Relaxed structures: Pb5S2SeTe2

One point defect at a time was put into Pb5S2SeTe2: Te vacancy; Se-on-Pb antisite (next to 2 S, 1 Se and 3 Te). The perfect cell has 30 atoms. Its lattice was held, and the atoms relaxed.

A neutral Te vacancy in Pb5S2SeTe2 (C2/m), 30-atom cell, relaxed in HSE06:
29
Lattice="7.3032 -6.5961 -0.0001 7.3032 6.5961 -0.0001 -5.3116 0 9.3903" pbc="T T T"
Pb 7.398 -4.397 0.213
Te 5.228 -2.168 1.032
Te 12.532 -0.031 1.032
Pb 10.371 -2.109 2.038
Pb 3.067 -0.09 2.038
Pb 10.482 2.199 2.107
S 1.124 2.199 2.794
S 1.304 -2.065 2.867
S 8.607 -0.133 2.867
Pb 6.685 -2.214 3.831
Pb -0.619 0.015 3.831
Pb 6.678 2.199 3.822
Se 4.606 -4.397 4.729
Se 4.719 0.049 4.678
Se 4.719 4.348 4.678
Pb 2.593 -2.251 5.515
Pb 9.896 0.052 5.515
Pb 2.629 2.199 5.591
S 8.003 2.199 6.224
S 8.126 -2.239 6.614
S 0.823 0.041 6.614
Pb -1.157 -2.151 7.304
Pb 6.146 -0.047 7.304
Pb -0.969 2.199 7.663
Te 4.137 2.199 8.342
Te 4.066 -2.16 8.43
Te -3.237 -0.038 8.43
Pb 1.812 0.206 9.214
Pb 1.812 4.191 9.214

A neutral Te vacancy in Pb5S2SeTe2 (C2/m), 30-atom cell, relaxed in PBEsol:
29
Lattice="7.2218 -6.5261 0.0055 7.2218 6.5261 0.0055 -5.2452 0 9.265" pbc="T T T"
Pb 7.276 -4.351 0.115
Te 5.159 -2.139 1.008
Te 12.38 -0.037 1.014
Pb 10.268 -2.155 2.032
Pb 3.046 -0.02 2.026
Pb 10.329 2.175 2.087
S 1.242 -2.094 2.731
S 8.464 -0.081 2.737
S 1.122 2.175 2.763
Pb 6.626 2.175 3.713
Pb 6.629 -2.198 3.825
Pb -0.593 0.023 3.82
Se 4.644 0.039 4.594
Se 4.644 4.312 4.594
Se 4.64 -4.351 4.778
Pb 2.569 -2.155 5.453
Pb 9.791 -0.02 5.459
Pb 2.581 2.175 5.518
S 7.966 2.175 6.209
S 8.022 -2.237 6.531
S 0.8 0.062 6.525
Pb -1.055 -2.164 7.205
Pb 6.167 -0.011 7.21
Pb -1.074 2.175 7.429
Te 3.966 -2.07 8.301
Te -3.256 -0.105 8.295
Te 4.141 2.175 8.263
Pb 1.865 0.191 9.265
Pb 1.865 4.16 9.265

A neutral Te vacancy in Pb5S2SeTe2 (C2/m), 30-atom cell, relaxed in r2SCAN:
29
Lattice="7.3138 -6.614 0.0039 7.3138 6.614 0.0039 -5.3141 0 9.3972" pbc="T T T"
Pb 7.394 -4.409 0.197
Te 5.237 -2.171 1.04
Te 12.551 -0.034 1.044
Pb 10.391 -2.136 2.043
Pb 3.077 -0.069 2.039
Pb 10.489 2.205 2.124
S 1.12 2.205 2.794
S 1.31 -2.064 2.86
S 8.624 -0.141 2.864
Pb 6.697 -2.223 3.85
Pb -0.617 0.018 3.846
Pb 6.684 2.205 3.813
Se 4.619 -4.409 4.743
Se 4.733 0.053 4.682
Se 4.733 4.356 4.682
Pb 2.599 -2.253 5.517
Pb 9.912 0.048 5.521
Pb 2.63 2.205 5.593
S 8.026 2.205 6.231
S 8.144 -2.25 6.628
S 0.83 0.045 6.624
Pb -1.148 -2.16 7.311
Pb 6.166 -0.045 7.315
Pb -0.969 2.205 7.679
Te 4.069 -2.164 8.434
Te -3.244 -0.041 8.43
Te 4.151 2.205 8.355
Pb 1.82 0.209 9.246
Pb 1.82 4.2 9.246

A neutral Se-on-Pb antisite (next to 2 S, 1 Se and 3 Te) in Pb5S2SeTe2 (C2/m), 30-atom cell, relaxed in HSE06:
30
Lattice="7.3032 -6.5961 -0.0001 7.3032 6.5961 -0.0001 -5.3116 0 9.3903" pbc="T T T"
Pb 7.384 -0.066 0.183
Pb 7.484 4.405 0.157
Pb 7.36 -4.377 0.274
Te 5.25 -2.324 0.898
Te 12.467 -0.105 0.891
Te 5.093 2.048 1.045
Pb 10.487 2.246 2.038
Pb 10.369 -2.167 2.125
Se 3.535 0.381 2.24
S 1.133 -2.376 2.772
S 8.475 -0.055 2.759
S 8.21 -4.141 2.962
Pb 6.667 -2.095 3.861
Pb -0.553 0.09 3.876
Pb 6.787 2.291 3.892
Se 4.336 0.152 4.468
Se 4.588 4.375 4.627
Se 4.629 -4.535 4.684
Pb 2.458 -2.163 5.567
Pb 2.541 2.34 5.55
Pb 9.998 0.056 5.717
S 0.675 -0.117 6.4
S 8.077 2.167 6.435
S 7.933 -2.24 6.529
Pb -1.156 2.262 7.29
Pb -1.134 -2.198 7.388
Pb 6.266 0.01 7.404
Te 4.049 -2.254 8.268
Te 4.019 2.099 8.325
Te -3.198 -0.109 8.485

A neutral Se-on-Pb antisite (next to 2 S, 1 Se and 3 Te) in Pb5S2SeTe2 (C2/m), 30-atom cell, relaxed in PBEsol:
30
Lattice="7.2218 -6.5261 0.0055 7.2218 6.5261 0.0055 -5.2452 0 9.265" pbc="T T T"
Pb 7.295 -0.058 0.123
Pb 7.339 4.35 0.096
Pb 7.206 -4.31 0.168
Te 12.307 -0.097 0.891
Te 5.155 -2.217 0.991
Te 5.036 2.08 1.03
Pb 10.323 2.2 2.026
Pb 10.208 -2.15 2.096
Se 3.394 0.345 2.119
S 1.105 -2.313 2.758
S 8.386 -0.016 2.796
S 8.165 -4.145 2.887
Pb 6.595 -2.093 3.834
Pb -0.538 0.041 3.791
Pb 6.686 2.251 3.87
Se 4.299 0.063 4.379
Se 4.576 -4.457 4.621
Se 4.569 4.351 4.602
Pb 2.507 2.265 5.45
Pb 2.488 -2.158 5.455
Pb 9.882 0.041 5.644
S 0.732 -0.067 6.381
S 7.955 -2.218 6.523
S 8.007 2.136 6.453
Pb 6.178 0.005 7.233
Pb -1.091 2.191 7.194
Pb -1.087 -2.157 7.292
Te 4.033 -2.233 8.197
Te 4.024 2.098 8.214
Te -3.125 -0.061 8.475

A neutral Se-on-Pb antisite (next to 2 S, 1 Se and 3 Te) in Pb5S2SeTe2 (C2/m), 30-atom cell, relaxed in r2SCAN:
30
Lattice="7.3138 -6.614 0.0039 7.3138 6.614 0.0039 -5.3141 0 9.3972" pbc="T T T"
Pb 7.388 -0.068 0.169
Pb 7.486 4.412 0.155
Pb 7.372 -4.389 0.278
Te 5.251 -2.331 0.91
Te 12.485 -0.107 0.903
Te 5.114 2.064 1.038
Pb 10.499 2.251 2.049
Pb 10.384 -2.178 2.131
Se 3.537 0.395 2.259
S 1.134 -2.379 2.776
S 8.483 -0.059 2.771
S 8.214 -4.15 2.975
Pb 6.675 -2.082 3.874
Pb -0.539 0.095 3.875
Pb 6.797 2.295 3.902
Se 4.342 0.14 4.497
Se 4.598 4.38 4.632
Se 4.638 -4.555 4.691
Pb 2.473 -2.171 5.564
Pb 2.552 2.352 5.55
Pb 10.015 0.058 5.718
S 0.686 -0.123 6.42
S 7.958 -2.246 6.548
S 8.093 2.168 6.451
Pb -1.142 2.269 7.294
Pb -1.128 -2.2 7.396
Pb 6.283 0.016 7.407
Te 4.058 -2.267 8.272
Te 4.023 2.101 8.335
Te -3.205 -0.109 8.49
